Computed properties of TiMo3Fe8 (P3m1)

The starting structure is that of Fe2Mo (P6_3/mmc), with 1/4 of the Mo replaced by Ti in one ordered arrangement.

We optimised the atoms and lattice with plane-wave LDA in Quantum ESPRESSO, keeping the symmetry. For comparison we relaxed it with the machine-learned potential PET-OMat-S.

Computing times, on virtual CPUs of a shared server
Method | k-points | One run
LDA (Quantum ESPRESSO) | 8×8×4 | 4 min on 8 CPUs
r2SCAN (GPAW) | 8×8×4 | not given
PET-OMat-S | n/a | under 1 s on 1 CPU
One run is the wall time to compute the 12-atom cell from scratch, at fixed geometry with those k-points, plus any analysis of its bands, orbitals and charges, which differs between methods.

The density of states is a broadened average over interpolated bands, and can be 20% or more from the value at the Fermi level itself. The properties listed below are for a state with no moment on Fe. The k-mesh alone can make changes of about 3% in the density of states, so its trend here is hardly resolved.

data_TiMo3Fe8
_symmetry_space_group_name_H-M 'P3m1'
_symmetry_Int_Tables_number 156
_cell_length_a 4.596
_cell_length_b 4.596
_cell_length_c 7.453
_cell_angle_alpha 90
_cell_angle_beta 90
_cell_angle_gamma 120
loop_
_atom_site_label
_atom_site_fract_x
_atom_site_fract_y
_atom_site_fract_z
Ti1 0.3333 0.6667 0.437
Fe1 0.6667 0.3333 0.4972
Fe2 0.6667 0.3333 0.9995
Fe3 0.3221 0.1611 0.2497
Fe4 0.0104 0.5052 0.7494
Mo1 0 0 0.5705
Mo2 0.3333 0.6667 0.0666
Mo3 0 0 0.9318

Formation energy (eV/atom): LDA gives −0.191, PET-OMat-S gives −0.071
Volume per atom (Å³): LDA gives 11.36, PET-OMat-S gives 12.26
Bulk modulus (GPa): PET-OMat-S gives 164
Density of states within 0.4 eV of E_F (states/eV per atom): LDA gives 1.38

It has no band gap in LDA, and the states at the Fermi level are mainly Fe d. The force field EAM disagrees on the volume per atom, giving 13.17 Å³.

At 0 K, PET-OMat-S finds no imaginary vibration in a supercell of 48 atoms.